Relaxed structures: CsNiC3N3S3

One point defect at a time was put into CsNiC3N3S3: C vacancy (site 3 of 3); N vacancy (site 2 of 3). The perfect cell has 44 atoms. Its lattice was held, and the atoms relaxed.

CsNiC3N3S3 (P21/c), spin-polarized, relaxed in HSE06 (our DFT code):
{"group": "P2_1/c", "cell": {"a": 5.597, "b": 13.848, "c": 13.393, "beta": 108.81}, "sites": [["C", "4e", 0.0344, 0.5923, 0.0709], ["C", "4e", 0.3065, 0.5475, 0.7366], ["C", "4e", 0.4776, 0.6145, 0.4933], ["Cs", "4e", 0.0822, 0.2251, 0.214], ["N", "4e", 0.1629, 0.0616, 0.4344], ["N", "4e", 0.1935, 0.5085, 0.6587], ["N", "4e", 0.2729, 0.5856, 0.4754], ["Ni", "2a", 0, 0, 0], ["Ni", "2d", 0.5, 0, 0.5], ["S", "4e", 0.2341, 0.1549, 0.9809], ["S", "4e", 0.3082, 0.6375, 0.0766], ["S", "4e", 0.4629, 0.6074, 0.8433]]}

CsNiC3N3S3 (P21/c), spin-polarized, relaxed in PBEsol (our DFT code):
{"group": "P2_1/c", "cell": {"a": 5.509, "b": 13.136, "c": 13.118, "beta": 108.63}, "sites": [["C", "4e", 0.0335, 0.5938, 0.0705], ["C", "4e", 0.3136, 0.5504, 0.7365], ["C", "4e", 0.4793, 0.6169, 0.4925], ["Cs", "4e", 0.0759, 0.2233, 0.2153], ["N", "4e", 0.1682, 0.06, 0.4337], ["N", "4e", 0.194, 0.5105, 0.6555], ["N", "4e", 0.2681, 0.5861, 0.4727], ["Ni", "2a", 0, 0, 0], ["Ni", "2d", 0.5, 0, 0.5], ["S", "4e", 0.2272, 0.1582, 0.9809], ["S", "4e", 0.3104, 0.6408, 0.0741], ["S", "4e", 0.4768, 0.6096, 0.8471]]}

CsNiC3N3S3 (P21/c), spin-polarized, relaxed in r2SCAN (our DFT code):
{"group": "P2_1/c", "cell": {"a": 5.549, "b": 13.43, "c": 13.207, "beta": 108.2}, "sites": [["C", "4e", 0.0323, 0.5939, 0.0708], ["C", "4e", 0.3169, 0.5481, 0.7364], ["C", "4e", 0.4794, 0.6164, 0.4927], ["Cs", "4e", 0.0647, 0.2236, 0.2159], ["N", "4e", 0.1641, 0.0601, 0.4315], ["N", "4e", 0.1944, 0.5087, 0.6582], ["N", "4e", 0.2724, 0.5859, 0.4735], ["Ni", "2a", 0, 0, 0], ["Ni", "2d", 0.5, 0, 0.5], ["S", "4e", 0.2318, 0.1586, 0.981], ["S", "4e", 0.3029, 0.6428, 0.0733], ["S", "4e", 0.486, 0.607, 0.8436]]}

CsNiC3N3S3 (P21/c), spin-polarized, relaxed in BEEF-vdW (VASP):
{"group": "P2_1/c", "cell": {"a": 5.623, "b": 13.955, "c": 13.311, "beta": 107.63}, "sites": [["C", "4e", 0.0264, 0.5928, 0.0709], ["C", "4e", 0.3157, 0.5476, 0.7345], ["C", "4e", 0.4754, 0.6145, 0.4934], ["Cs", "4e", 0.0687, 0.226, 0.2129], ["N", "4e", 0.1707, 0.0604, 0.4337], ["N", "4e", 0.1973, 0.5079, 0.6573], ["N", "4e", 0.2676, 0.5865, 0.4705], ["Ni", "2a", 0, 0, 0], ["Ni", "2d", 0.5, 0, 0.5], ["S", "4e", 0.2379, 0.1532, 0.9764], ["S", "4e", 0.2967, 0.6388, 0.0765], ["S", "4e", 0.4777, 0.6051, 0.8403]]}

CsNiC3N3S3 (P21/c), spin-polarized, relaxed in optB88-vdW (SIESTA):
{"group": "P2_1/c", "cell": {"a": 5.562, "b": 12.995, "c": 13.064, "beta": 107.45}, "sites": [["C", "4e", 0.0337, 0.5935, 0.0752], ["C", "4e", 0.3284, 0.5515, 0.7357], ["C", "4e", 0.4793, 0.6194, 0.4901], ["Cs", "4e", 0.0524, 0.2262, 0.2156], ["N", "4e", 0.1671, 0.0558, 0.4272], ["N", "4e", 0.1966, 0.5098, 0.6559], ["N", "4e", 0.2669, 0.586, 0.4673], ["Ni", "2a", 0, 0, 0], ["Ni", "2d", 0.5, 0, 0.5], ["S", "4e", 0.2277, 0.1657, 0.9806], ["S", "4e", 0.3068, 0.6486, 0.0779], ["S", "4e", 0.4954, 0.113, 0.6545]]}

A neutral C vacancy (site 3 of 3) in CsNiC3N3S3 (P21/c), 44-atom cell, spin-polarized, relaxed in HSE06 (our DFT code):
43
Lattice="-5.5974 0 0.0336 -1.3554 0 -12.6702 0 -13.8483 0" pbc="T T T"
C -3.752 -12.264 -12.59
Ni -4.235 -6.952 -12.64
S -3.989 -1.89 -12.62
N -2.684 -12.685 -12.413
N -2.636 -6.078 -11.838
C -1.547 -5.679 -11.741
S -5.63 -5.083 -11.592
S -4.572 -8.464 -10.643
N -6.336 -0.085 -10.636
Cs -1.711 -10.765 -9.913
C -6.122 -0.662 -9.649
C -4.195 -7.591 -9.306
Cs -3.063 -3.8 -9.011
N -3.918 -7.024 -8.33
S -5.825 -1.535 -8.289
S -4.835 -11.974 -7.286
N -2.242 -13.014 -7.157
C -3.325 -12.593 -7.221
S -2.113 -9.065 -6.593
N -1.875 -5.731 -6.63
C -0.805 -5.335 -6.4
Ni -3.508 -6.917 -6.316
Ni -6.235 -0.027 -6.298
C -6.206 -8.509 -6.231
N -5.136 -8.113 -6.006
S -4.9 -4.779 -6.033
N -4.625 -0.871 -5.477
C -3.544 -1.297 -5.408
S -2.033 -1.917 -5.343
S -1.112 -12.38 -4.358
N -3.102 -6.823 -4.305
Cs -3.922 -10.059 -3.639
C -2.852 -6.274 -3.31
C -0.518 -13.133 -3.026
Cs -5.314 -3.079 -2.542
N -5.693 -13.619 -2.024
S -2.511 -5.428 -1.947
S -1.487 -8.825 -1.007
C -5.57 -8.224 -0.865
N -4.485 -7.816 -0.769
N -4.027 -1.335 -0.273
S -3.902 -11.669 -0.172
Ni -5.18 -13.683 -0.017

A neutral C vacancy (site 3 of 3) in CsNiC3N3S3 (P21/c), 44-atom cell, spin-polarized, relaxed in PBEsol (our DFT code) (doubtful):
43
Lattice="-5.509 0 0.0199 -1.3637 0 -12.4256 0 -13.136 0" pbc="T T T"
C -3.81 -11.561 -12.38
Ni -4.109 -6.554 -12.363
N -2.74 -12.036 -12.209
S -3.995 -1.483 -12.135
N -2.566 -5.733 -11.561
C -1.467 -5.305 -11.485
S -5.454 -4.723 -11.388
N -6.506 -0.425 -10.683
S -4.567 -8.021 -10.465
Cs -1.788 -10.246 -9.759
C -6.195 -0.836 -9.621
C -4.152 -7.236 -9.088
Cs -2.985 -3.648 -8.795
S -5.75 -1.472 -8.179
N -3.843 -6.707 -8.08
S -4.856 -11.294 -7.181
C -3.342 -11.898 -7.117
N -2.247 -12.336 -7.048
N -1.819 -5.45 -6.501
S -2.07 -8.658 -6.431
Ni -0.697 -0.003 -6.262
Ni -3.406 -6.588 -6.152
C -0.738 -5.052 -6.245
C -6.073 -8.123 -6.065
S -4.743 -4.518 -5.878
N -4.993 -7.724 -5.807
N -4.655 -0.82 -5.472
C -3.56 -1.255 -5.391
S -2.041 -1.85 -5.317
S -1.121 -11.708 -4.312
N -2.97 -6.456 -4.223
Cs -3.851 -9.528 -3.492
C -2.686 -5.908 -3.218
C -0.652 -12.503 -2.957
Cs -5.101 -2.897 -2.601
N -0.304 -13.056 -1.972
S -2.305 -5.102 -1.844
S -1.399 -8.387 -0.883
C -5.394 -7.778 -0.81
N -4.299 -7.343 -0.744
N -3.905 -1.1 -0.501
S -3.967 -11.024 -0.173
Ni -5.241 -13.112 -0.053

A neutral C vacancy (site 3 of 3) in CsNiC3N3S3 (P21/c), 44-atom cell, spin-polarized, relaxed in BEEF-vdW (VASP):
43
Lattice="-5.6225 0 -0.034 -1.5146 0 -12.695 0 -13.9551 0" pbc="T T T"
C -3.915 -12.415 -12.665
Ni -4.394 -6.989 -12.709
S -4.106 -1.788 -12.637
N -2.855 -12.894 -12.458
N -2.846 -6.115 -11.865
C -1.756 -5.664 -11.786
S -5.888 -5.021 -11.717
S -4.893 -8.458 -10.673
N -6.515 -0.093 -10.729
Cs -2.015 -10.84 -9.994
C -6.264 -0.682 -9.738
C -4.42 -7.64 -9.337
Cs -3.143 -3.804 -9.09
N -4.07 -7.074 -8.363
S -5.926 -1.53 -8.379
S -4.92 -12.049 -7.336
N -2.33 -13.127 -7.153
C -3.421 -12.682 -7.234
N -1.963 -5.752 -6.76
S -2.146 -9.108 -6.673
Ni -3.587 -6.967 -6.374
C -0.891 -5.369 -6.442
Ni -6.373 -0.026 -6.356
C -6.281 -8.573 -6.301
S -5.03 -4.838 -6.053
N -5.208 -8.187 -5.994
N -4.798 -0.881 -5.526
C -3.709 -1.33 -5.439
S -2.213 -1.967 -5.336
N -3.107 -6.859 -4.384
S -1.252 -12.532 -4.281
Cs -4.043 -10.138 -3.664
C -2.794 -6.299 -3.395
C -0.554 -13.266 -2.996
Cs -5.24 -3.132 -2.656
N -5.665 -13.776 -2.095
S -2.37 -5.497 -2.033
S -1.4 -8.934 -0.982
C -5.531 -8.284 -0.931
N -4.444 -7.829 -0.859
N -4.015 -1.321 -0.284
S -3.887 -11.804 -0.232
Ni -5.187 -13.851 -0.088

A neutral C vacancy (site 3 of 3) in CsNiC3N3S3 (P21/c), 44-atom cell, spin-polarized, relaxed in optB88-vdW (SIESTA):
43
Lattice="-5.5622 0 -0.0497 -1.5341 0 -12.4774 0 -12.9947 0" pbc="T T T"
Ni -4.382 -6.528 -12.493
C -3.969 -11.496 -12.442
S -4.01 -1.714 -12.432
N -2.902 -12.032 -12.243
N -2.847 -5.773 -11.579
S -5.795 -4.574 -11.551
C -1.737 -5.29 -11.543
S -5.016 -7.979 -10.556
N -6.552 -0.156 -10.596
Cs -2.159 -10.114 -9.812
C -6.191 -0.699 -9.576
C -4.471 -7.152 -9.203
Cs -3.025 -3.516 -9.021
N -4.046 -6.59 -8.221
S -5.74 -1.51 -8.179
C -3.428 -11.784 -7.151
S -4.94 -11.078 -7.225
N -2.32 -12.27 -7.092
N -1.941 -5.339 -6.713
S -2.202 -8.621 -6.519
C -0.853 -4.914 -6.398
Ni -3.554 -6.463 -6.285
C -6.253 -8.026 -6.173
Ni -0.762 -0.02 -6.2
S -4.907 -4.323 -6.035
N -5.165 -7.594 -5.868
N -4.765 -0.758 -5.358
C -3.66 -1.246 -5.289
S -2.15 -1.954 -5.214
N -3.073 -6.331 -4.349
S -1.369 -11.571 -4.237
Cs -4.094 -9.428 -3.577
C -2.68 -5.808 -3.332
C -0.627 -12.32 -2.936
Cs -5.025 -2.959 -2.662
N -5.619 -12.836 -2.05
S -2.167 -5.057 -1.924
S -1.436 -8.469 -0.963
C -5.495 -7.746 -0.978
N -4.388 -7.254 -0.942
N -3.953 -1.289 -0.311
S -3.95 -10.847 -0.2
Ni -5.196 -12.937 -0.098

A neutral N vacancy (site 2 of 3) in CsNiC3N3S3 (P21/c), 44-atom cell, spin-polarized, relaxed in HSE06 (our DFT code):
43
Lattice="-5.5974 0 0.0336 -1.3554 0 -12.6702 0 -13.8483 0" pbc="T T T"
C -3.717 -12.272 -12.65
Ni -4.217 -6.937 -12.586
N -2.659 -12.737 -12.519
N -2.623 -6.047 -11.795
C -1.531 -5.655 -11.685
S -5.611 -5.073 -11.513
S -4.557 -8.453 -10.602
N -6.355 -0.038 -10.605
Cs -1.727 -10.804 -9.995
C -6.117 -0.644 -9.641
C -4.166 -7.599 -9.258
Cs -2.989 -3.844 -8.899
N -3.88 -7.047 -8.275
S -5.779 -1.546 -8.31
C -3.308 -12.621 -7.269
S -4.815 -11.994 -7.326
N -2.226 -13.048 -7.213
S -2.077 -9.099 -6.556
N -1.836 -5.774 -6.565
Ni -3.465 -6.971 -6.263
C -0.766 -5.375 -6.339
Ni -6.213 -0.035 -6.34
C -6.17 -8.548 -6.187
N -5.1 -8.154 -5.956
S -4.862 -4.815 -5.978
N -4.612 -0.889 -5.496
S -2.026 -1.951 -5.387
C -3.533 -1.32 -5.436
S -1.112 -12.398 -4.426
N -3.068 -6.855 -4.248
Cs -3.896 -10.13 -3.589
C -2.836 -6.28 -3.265
C -0.462 -13.141 -3.112
Cs -5.323 -3.089 -2.67
N -5.593 -13.617 -2.126
S -2.523 -5.401 -1.914
S -1.473 -8.791 -0.964
C -5.556 -8.19 -0.819
N -4.47 -7.783 -0.718
S -3.859 -11.634 -0.166
C -3.97 -1.225 -0.152
Ni -5.136 -13.693 -0.055
S -2.603 -1.954 -0.084

A neutral N vacancy (site 2 of 3) in CsNiC3N3S3 (P21/c), 44-atom cell, spin-polarized, relaxed in PBEsol (our DFT code) (doubtful):
43
Lattice="-5.509 0 0.0199 -1.3637 0 -12.4256 0 -13.136 0" pbc="T T T"
Ni -4.177 -6.583 -12.373
N -2.674 -12.051 -12.301
N -2.641 -5.769 -11.556
C -1.541 -5.341 -11.501
S -5.539 -4.734 -11.434
S -4.656 -8.02 -10.471
N -6.451 -0.092 -10.47
Cs -1.854 -10.251 -9.788
C -6.119 -0.685 -9.499
C -4.197 -7.235 -9.107
Cs -2.961 -3.66 -8.838
N -3.855 -6.712 -8.107
S -5.7 -1.491 -8.142
S -4.779 -11.332 -7.154
C -3.263 -11.932 -7.071
N -2.169 -12.369 -6.991
N -1.817 -5.452 -6.539
S -2.067 -8.657 -6.449
C -0.737 -5.052 -6.283
Ni -3.404 -6.588 -6.182
Ni -6.126 -0.035 -6.193
C -6.071 -8.123 -6.082
S -4.743 -4.512 -5.918
N -4.991 -7.724 -5.824
N -4.577 -0.848 -5.419
S -1.966 -1.884 -5.26
C -3.484 -1.285 -5.334
S -1.057 -11.732 -4.269
N -2.97 -6.443 -4.255
Cs -3.814 -9.536 -3.502
C -2.684 -5.911 -3.243
C -0.485 -12.517 -2.953
Cs -5.062 -2.976 -2.609
N -5.564 -13.084 -1.989
S -2.299 -5.134 -1.852
S -1.457 -8.419 -0.868
C -5.457 -7.796 -0.825
N -4.363 -7.354 -0.777
S -3.893 -10.989 -0.174
C -3.902 -1.151 -0.085
Ni -5.166 -13.076 -0.02
C -2.382 -11.578 -0.007
S -2.459 -1.745 0.005

A neutral N vacancy (site 2 of 3) in CsNiC3N3S3 (P21/c), 44-atom cell, spin-polarized, relaxed in BEEF-vdW (VASP):
43
Lattice="-5.6225 0 -0.034 -1.5146 0 -12.695 0 -13.9551 0" pbc="T T T"
Ni -4.361 -6.991 -12.684
S -4.018 -1.855 -12.707
N -2.784 -12.79 -12.562
N -2.826 -6.1 -11.834
C -1.738 -5.646 -11.755
S -5.873 -4.996 -11.684
S -4.877 -8.448 -10.654
N -6.698 -0.166 -10.701
Cs -2.002 -10.854 -10.021
C -6.342 -0.732 -9.725
C -4.389 -7.646 -9.314
Cs -3.08 -3.839 -9.038
S -5.869 -1.543 -8.386
N -4.029 -7.095 -8.335
S -4.891 -12.066 -7.36
C -3.392 -12.7 -7.253
N -2.302 -13.146 -7.17
N -1.924 -5.784 -6.722
S -2.11 -9.134 -6.647
C -0.851 -5.397 -6.412
Ni -6.34 -0.027 -6.368
C -6.245 -8.599 -6.274
Ni -3.547 -7 -6.344
N -5.172 -8.213 -5.967
S -4.988 -4.861 -6.037
N -4.771 -0.895 -5.541
C -3.684 -1.346 -5.447
S -2.188 -1.984 -5.335
N -3.075 -6.881 -4.351
S -1.211 -12.536 -4.304
Cs -4.012 -10.173 -3.624
C -2.763 -6.308 -3.369
C -0.544 -13.336 -3.041
Cs -5.204 -3.19 -2.703
N -5.676 -13.9 -2.161
S -2.342 -5.492 -2.014
S -1.384 -8.899 -0.951
C -5.513 -8.253 -0.907
N -4.423 -7.803 -0.837
S -3.853 -11.749 -0.226
C -3.904 -1.191 -0.16
Ni -5.203 -13.908 -0.091
C -2.347 -12.337 -0.028

A neutral N vacancy (site 2 of 3) in CsNiC3N3S3 (P21/c), 44-atom cell, spin-polarized, relaxed in optB88-vdW (SIESTA):
43
Lattice="-5.5622 0 -0.0497 -1.5341 0 -12.4774 0 -12.9947 0" pbc="T T T"
C -3.922 -11.441 -12.463
Ni -4.37 -6.526 -12.49
N -2.831 -11.93 -12.285
N -2.842 -5.768 -11.566
S -5.793 -4.562 -11.558
C -1.73 -5.287 -11.537
S -5.004 -7.971 -10.557
N -6.638 -0.192 -10.551
Cs -2.137 -10.119 -9.816
C -6.235 -0.728 -9.541
C -4.448 -7.156 -9.2
Cs -3 -3.539 -8.999
N -4.015 -6.611 -8.212
S -5.724 -1.534 -8.164
S -4.916 -11.102 -7.227
N -2.294 -12.288 -7.085
C -3.402 -11.803 -7.148
N -1.906 -5.362 -6.707
S -2.167 -8.643 -6.505
C -0.819 -4.936 -6.391
Ni -3.518 -6.489 -6.277
C -6.218 -8.048 -6.161
Ni -6.295 -0.029 -6.238
S -4.874 -4.345 -6.026
N -5.13 -7.616 -5.855
N -4.736 -0.775 -5.352
C -3.63 -1.261 -5.277
S -2.12 -1.968 -5.196
N -3.033 -6.348 -4.342
S -1.329 -11.578 -4.239
Cs -4.061 -9.453 -3.552
C -2.645 -5.818 -3.328
C -0.609 -12.37 -2.95
Cs -4.983 -2.998 -2.677
N -5.62 -12.918 -2.07
S -2.142 -5.058 -1.922
S -1.43 -8.443 -0.953
C -5.489 -7.721 -0.981
N -4.382 -7.231 -0.949
S -3.923 -10.823 -0.195
C -3.856 -1.218 -0.179
Ni -5.17 -12.982 -0.081
S -2.362 -1.779 -0.04
